Relaxed structures: Rb3PdF5

In Rb3PdF5, one F atom in 20 (next to 4 Rb) was replaced by O, Cl or Br. All runs used one cell of 36 atoms, in which the atoms and the lattice relaxed.

Rb3PdF5 (P4/mbm), relaxed in r2SCAN:
{"group": "P4/mbm", "cell": {"a": 7.409, "c": 6.42}, "sites": [["F", "2b", 0, 0, 0.5], ["F", "8k", 0.1346, 0.3654, 0.2122], ["Pd", "2d", 0, 0.5, 0], ["Rb", "2a", 0, 0, 0], ["Rb", "4h", 0.1725, 0.6725, 0.5]]}

Rb3PdF5 (P4/mbm), relaxed in PBEsol:
{"group": "P4/mbm", "cell": {"a": 7.417, "c": 6.377}, "sites": [["F", "2b", 0, 0, 0.5], ["F", "8k", 0.1334, 0.3666, 0.2135], ["Pd", "2d", 0, 0.5, 0], ["Rb", "2a", 0, 0, 0], ["Rb", "4h", 0.1743, 0.6743, 0.5]]}

Rb3PdF5 (P4/mbm), relaxed in r2SCAN+D3(BJ)-ATM:
{"group": "P4/mbm", "cell": {"a": 7.355, "c": 6.403}, "sites": [["F", "2b", 0, 0, 0.5], ["F", "8k", 0.1358, 0.3642, 0.212], ["Pd", "2d", 0, 0.5, 0], ["Rb", "2a", 0, 0, 0], ["Rb", "4h", 0.1715, 0.6715, 0.5]]}

O substituting for F (next to 4 Rb) in Rb3PdF5 (P4/mbm), 1 in 20, spin-polarized, relaxed in r2SCAN:
{"group": "I4/m", "cell": {"a": 10.523, "c": 12.795}, "sites": [["F", "2a", 0, 0, 0], ["F", "4c", 0, 0.5, 0], ["F", "16i", 0.1152, 0.2497, 0.1441], ["F", "16i", 0.1169, 0.2527, 0.3572], ["O", "2b", 0, 0, 0.5], ["Pd", "8f", 0.25, 0.25, 0.25], ["Rb", "4d", 0, 0.5, 0.25], ["Rb", "4e", 0, 0, 0.2481], ["Rb", "8h", 0.0771, 0.7505, 0], ["Rb", "8h", 0.0778, 0.7468, 0.5]]}

O substituting for F (next to 4 Rb) in Rb3PdF5 (P4/mbm), 1 in 20, spin-polarized, relaxed in PBEsol:
{"group": "I4/m", "cell": {"a": 10.526, "c": 12.72}, "sites": [["F", "2a", 0, 0, 0], ["F", "4c", 0, 0.5, 0], ["F", "16i", 0.1163, 0.2514, 0.1436], ["F", "16i", 0.1181, 0.2517, 0.3579], ["O", "2b", 0, 0, 0.5], ["Pd", "8f", 0.25, 0.25, 0.25], ["Rb", "4d", 0, 0.5, 0.25], ["Rb", "4e", 0, 0, 0.2523], ["Rb", "8h", 0.0754, 0.7468, 0.5], ["Rb", "8h", 0.0757, 0.7511, 0]]}

O substituting for F (next to 4 Rb) in Rb3PdF5 (P4/mbm), 1 in 20, spin-polarized, relaxed in r2SCAN+D3(BJ)-ATM:
{"group": "I4/m", "cell": {"a": 10.447, "c": 12.764}, "sites": [["F", "2a", 0, 0, 0], ["F", "4c", 0, 0.5, 0], ["F", "16i", 0.1141, 0.2496, 0.1442], ["F", "16i", 0.1156, 0.2526, 0.357], ["O", "2b", 0, 0, 0.5], ["Pd", "8f", 0.25, 0.25, 0.25], ["Rb", "4d", 0, 0.5, 0.25], ["Rb", "4e", 0, 0, 0.2481], ["Rb", "8h", 0.0781, 0.7505, 0], ["Rb", "8h", 0.0788, 0.747, 0.5]]}

Cl substituting for F (next to 4 Rb) in Rb3PdF5 (P4/mbm), 1 in 20, relaxed in r2SCAN:
{"group": "I4/m", "cell": {"a": 10.83, "c": 12.63}, "sites": [["Cl", "2b", 0, 0, 0.5], ["F", "2a", 0, 0, 0], ["F", "4c", 0, 0.5, 0], ["F", "16i", 0.1195, 0.2743, 0.356], ["F", "16i", 0.12, 0.2367, 0.142], ["Pd", "8f", 0.25, 0.25, 0.25], ["Rb", "4d", 0, 0.5, 0.25], ["Rb", "4e", 0, 0, 0.2244], ["Rb", "8h", 0.0724, 0.7492, 0], ["Rb", "8h", 0.0827, 0.7301, 0.5]]}

Cl substituting for F (next to 4 Rb) in Rb3PdF5 (P4/mbm), 1 in 20, relaxed in PBEsol:
{"group": "I4/m", "cell": {"a": 10.868, "c": 12.545}, "sites": [["Cl", "2b", 0, 0, 0.5], ["F", "2a", 0, 0, 0], ["F", "4c", 0, 0.5, 0], ["F", "16i", 0.1186, 0.2819, 0.353], ["F", "16i", 0.1241, 0.2343, 0.1392], ["Pd", "8f", 0.25, 0.25, 0.25], ["Rb", "4d", 0, 0.5, 0.25], ["Rb", "4e", 0, 0, 0.2204], ["Rb", "8h", 0.0696, 0.7479, 0], ["Rb", "8h", 0.0788, 0.7295, 0.5]]}

Cl substituting for F (next to 4 Rb) in Rb3PdF5 (P4/mbm), 1 in 20, relaxed in r2SCAN+D3(BJ)-ATM:
{"group": "I4/m", "cell": {"a": 10.742, "c": 12.593}, "sites": [["Cl", "2b", 0, 0, 0.5], ["F", "2a", 0, 0, 0], ["F", "4c", 0, 0.5, 0], ["F", "16i", 0.1177, 0.2379, 0.1428], ["F", "16i", 0.119, 0.2712, 0.357], ["Pd", "8f", 0.25, 0.25, 0.25], ["Rb", "4d", 0, 0.5, 0.25], ["Rb", "4e", 0, 0, 0.2269], ["Rb", "8h", 0.0738, 0.7497, 0], ["Rb", "8h", 0.0841, 0.7304, 0.5]]}

Br substituting for F (next to 4 Rb) in Rb3PdF5 (P4/mbm), 1 in 20, relaxed in r2SCAN:
{"group": "I4/m", "cell": {"a": 10.967, "c": 12.6}, "sites": [["Br", "2b", 0, 0, 0.5], ["F", "2a", 0, 0, 0], ["F", "4c", 0, 0.5, 0], ["F", "16i", 0.1198, 0.2843, 0.353], ["F", "16i", 0.1234, 0.2328, 0.1403], ["Pd", "8f", 0.25, 0.25, 0.25], ["Rb", "4d", 0, 0.5, 0.25], ["Rb", "4e", 0, 0, 0.218], ["Rb", "8h", 0.0702, 0.7488, 0], ["Rb", "8h", 0.0828, 0.7232, 0.5]]}

Br substituting for F (next to 4 Rb) in Rb3PdF5 (P4/mbm), 1 in 20, relaxed in PBEsol:
{"group": "I4/m", "cell": {"a": 11.01, "c": 12.505}, "sites": [["Br", "2b", 0, 0, 0.5], ["F", "2a", 0, 0, 0], ["F", "4c", 0, 0.5, 0], ["F", "16i", 0.1195, 0.291, 0.3501], ["F", "16i", 0.1272, 0.2312, 0.1378], ["Pd", "8f", 0.25, 0.25, 0.25], ["Rb", "4d", 0, 0.5, 0.25], ["Rb", "4e", 0, 0, 0.2158], ["Rb", "8h", 0.0677, 0.7479, 0], ["Rb", "8h", 0.0782, 0.7225, 0.5]]}

Br substituting for F (next to 4 Rb) in Rb3PdF5 (P4/mbm), 1 in 20, relaxed in r2SCAN+D3(BJ)-ATM:
{"group": "I4/m", "cell": {"a": 10.873, "c": 12.559}, "sites": [["Br", "2b", 0, 0, 0.5], ["F", "2a", 0, 0, 0], ["F", "4c", 0, 0.5, 0], ["F", "16i", 0.1192, 0.281, 0.3545], ["F", "16i", 0.1211, 0.2339, 0.1411], ["Pd", "8f", 0.25, 0.25, 0.25], ["Rb", "4d", 0, 0.5, 0.25], ["Rb", "4e", 0, 0, 0.22], ["Rb", "8h", 0.0717, 0.7492, 0], ["Rb", "8h", 0.0851, 0.7238, 0.5]]}
